Cu2GaIn3 (P-4m2)

This crystal was modelled from Cu2GaAl3 (P-4m2) by replacing Al by In.

Our DFT code relaxed the cell in r2SCAN, with our DFT code's soft PAW datasets, plane waves to 500 eV, Gaussian smearing of 0.1 eV. A copy was also relaxed with the hybrid HSE06 (our DFT code).

Computing times, on virtual CPUs of a shared AMD EPYC server
Method | k-points | One run
r2SCAN (our DFT code) | 9×9×6 | 68 s on 1 CPU
r2SCAN+rVV10 (our DFT code) | 9×9×6 | 38 s on 1 CPU
HSE06 (our DFT code) | 7×7×5 | 60 s on 4 CPUs
One run is the wall time to compute the 6-atom cell from scratch, at fixed geometry with those k-points, plus any analysis of its bands, orbitals and charges, which differs between methods.

The plasma energy is the unscreened one, from the bands' slopes on the Fermi surface, which was sampled on a fine grid of its own, and not on the k-mesh. It is not the plasmon's energy, which is shifted by transitions between bands. Among metals that have been measured, Drude fits to optical data mostly come within 10% of such values for simple and noble metals. They are up to about 40% lower for transition metals and their compounds, and lower still for strongly correlated ones. The mean over directions is a root mean square. The resistivity is only the part that phonons cause in a perfect, ordered crystal, by the Boltzmann equation with harmonic phonons and no thermal expansion. In tests, half of 74 compounds measured 1.1 to 2 times r2SCAN's value, or 1.2 to 2.1 times PBEsol's, in part from their defects. A quarter measured more, carbides often several times as much, and a few about a third less than was computed. The mean over directions is the inverse of the mean conductivity, and is near a polycrystal's value. HSE06 tends to make a metal's bands too wide and its moments too large, so a GGA is often nearer to measurement.

Property | r2SCAN | HSE06
Formation energy (eV/atom) | −0.052 | −0.039
Volume per atom (Å³) | 19.66 | 20.06
Resistivity from phonons at 300 K (mean over directions), in μΩ cm | 6.50 | n/a
Drude plasma energy (mean over directions), in eV | 8.12 | n/a

It has no band gap in r2SCAN. It has none in HSE06 either. GAM in the program VASP disagrees on the formation energy, giving 0.149 eV/atom.

At 0 K, r2SCAN finds no imaginary vibration in a supercell of 108 atoms.

Tetragonal, P-4m2 (No. 115), with a = 4.366 Å, c = 6.187 Å
In 1b (1/2, 1/2, 0), 1c (1/2, 1/2, 1/2), 1d (0, 0, 1/2)
Cu 2g (0, 1/2, 0.238)
Ga 1a (0, 0, 0)